Relaxed structures: RuIr3O8

The amount of N in RuIr3O8 was varied, by putting it in place of one O atom (site 3 of 3) in cells of 24 and 12 atoms. In each cell the atoms and the lattice relaxed.

RuIr3O8 (C2/m), relaxed in LDA (VASP):
{"group": "C2/m", "cell": {"a": 8.892, "b": 6.272, "c": 4.449, "beta": 90.01}, "sites": [["Ir", "2c", 0, 0, 0.5], ["Ir", "4e", 0.25, 0.25, 0], ["O", "4i", 0.1535, 0.5, 0.8055], ["O", "4i", 0.154, 0, 0.8096], ["O", "8j", 0.0952, 0.2523, 0.3096], ["Ru", "2d", 0, 0.5, 0.5]]}

RuIr3O8 (C2/m), relaxed in PBE (CP2K):
{"group": "C2/m", "cell": {"a": 9.044, "b": 6.329, "c": 4.524, "beta": 90.07}, "sites": [["Ir", "2c", 0, 0, 0.5], ["Ir", "4e", 0.25, 0.25, 0], ["O", "4i", 0.1537, 0.5, 0.1916], ["O", "4i", 0.1543, 0, 0.1926], ["O", "8j", 0.0961, 0.25, 0.6922], ["Ru", "2d", 0, 0.5, 0.5]]}

N substituting for O (site 3 of 3) in RuIr3O8 (C2/m), 6.25% N, relaxed in r2SCAN (VASP):
24
Lattice="0 6.3158 0 -4.505 3.1579 4.4978 4.5088 -3.1579 4.5016" pbc="T T T"
O -0.861 1.589 1.389
O -0.861 4.727 1.389
Ru -0.001 3.158 2.244
Ir 0.005 0 2.252
O 0.857 1.594 3.114
O 0.857 4.722 3.114
O 3.129 0 3.617
O -1.374 3.158 3.625
O 3.113 3.158 3.646
O -1.393 6.316 3.632
Ir -2.252 1.579 4.501
Ir 2.233 1.598 4.523
Ir -2.252 4.737 4.501
Ir 2.233 4.718 4.523
O 1.379 0 5.375
O -3.119 3.158 5.358
N 1.383 3.158 5.378
O -3.121 6.316 5.38
O -0.854 1.587 5.882
O -0.854 4.729 5.882
Ru 0.063 3.158 6.691
Ir -0.003 6.316 6.757
O 0.869 1.587 7.611
O 0.869 4.729 7.611

N substituting for O (site 3 of 3) in RuIr3O8 (C2/m), 6.25% N, relaxed in LDA (VASP):
24
Lattice="0 6.2646 0 -4.4532 3.1323 4.4481 4.4528 -3.1323 4.4477" pbc="T T T"
O -0.848 1.578 1.377
O -0.848 4.686 1.377
Ir 0.005 0 2.226
Ru -0.001 3.132 2.217
O 0.844 1.583 3.074
O 0.844 4.681 3.074
O 3.089 0 3.573
O -1.361 3.132 3.585
O 3.073 3.132 3.606
O -1.377 6.265 3.593
Ir -2.226 1.566 4.449
Ir -2.226 4.698 4.449
Ir 2.205 1.584 4.469
Ir 2.205 4.68 4.469
O 1.362 0 5.308
O -3.083 3.132 5.294
N 1.366 3.132 5.314
O -3.082 6.265 5.317
O -0.846 1.576 5.819
O -0.846 4.688 5.819
Ru 0.05 3.132 6.622
Ir -0.006 6.265 6.679
O 0.851 1.576 7.521
O 0.851 4.688 7.521

N substituting for O (site 3 of 3) in RuIr3O8 (C2/m), 6.25% N, relaxed in PBE (CP2K):
24
Lattice="0 6.3202 0 -4.5286 3.1601 4.5226 4.527 -3.1601 4.521" pbc="T T T"
O -0.871 1.577 1.393
O -0.871 4.743 1.393
Ir 0.004 0 2.263
Ru -0.002 3.16 2.255
O 0.864 1.584 3.134
O 0.864 4.736 3.134
O 3.136 0 3.649
O -1.403 6.32 3.645
O -1.388 3.16 3.657
O 3.122 3.16 3.657
Ir -2.264 1.58 4.523
Ir 2.24 1.6 4.544
Ir -2.264 4.74 4.523
Ir 2.24 4.72 4.544
O 1.384 0 5.405
O -3.134 3.16 5.391
N 1.393 3.16 5.389
O -3.132 6.32 5.394
O -0.868 1.576 5.906
O -0.868 4.744 5.906
Ru 0.057 3.16 6.725
Ir -0.006 6.32 6.789
O 0.875 1.576 7.652
O 0.875 4.744 7.652

N substituting for O (site 3 of 3) in RuIr3O8 (C2/m), 12.5% N, relaxed in r2SCAN (VASP):
12
Lattice="0.0001 0 4.5044 4.5072 -3.1541 0.0001 4.5072 3.1541 0.0001" pbc="T T T"
Ir 6.737 -1.559 0.024
Ir 6.737 1.559 0.024
O 1.372 0 0.872
N 5.887 0 0.878
O 3.647 -1.572 1.388
O 3.647 1.572 1.388
Ru 4.568 0 2.186
Ir 9.012 0 2.263
O 5.371 -1.567 3.115
O 5.371 1.567 3.115
O 3.138 0 3.628
O 7.613 0 3.643

N substituting for O (site 3 of 3) in RuIr3O8 (C2/m), 12.5% N, relaxed in LDA (VASP):
12
Lattice="-0.0024 0 4.4519 4.4545 -3.1295 -0.0024 4.4545 3.1295 -0.0024" pbc="T T T"
Ir 6.661 -1.547 0.018
Ir 6.661 1.547 0.018
O 1.358 0 0.856
N 5.822 0 0.862
O 3.606 -1.557 1.373
O 3.606 1.557 1.373
Ru 4.505 0 2.167
Ir 8.906 0 2.231
O 5.303 -1.552 3.073
O 5.303 1.552 3.073
O 3.098 0 3.581
O 7.522 0 3.599

N substituting for O (site 3 of 3) in RuIr3O8 (C2/m), 12.5% N, relaxed in PBE (CP2K):
12
Lattice="-0.0006 0 4.5253 4.5278 -3.1563 -0.0006 4.5278 3.1563 -0.0006" pbc="T T T"
Ir 6.769 -1.559 0.023
Ir 6.769 1.559 0.023
O 1.381 0 0.882
N 5.922 0 0.866
O 3.658 -1.585 1.39
O 3.658 1.585 1.39
Ru 4.586 0 2.197
Ir 9.054 0 2.271
O 5.4 -1.579 3.133
O 5.4 1.579 3.133
O 3.146 0 3.659
O 7.645 0 3.653
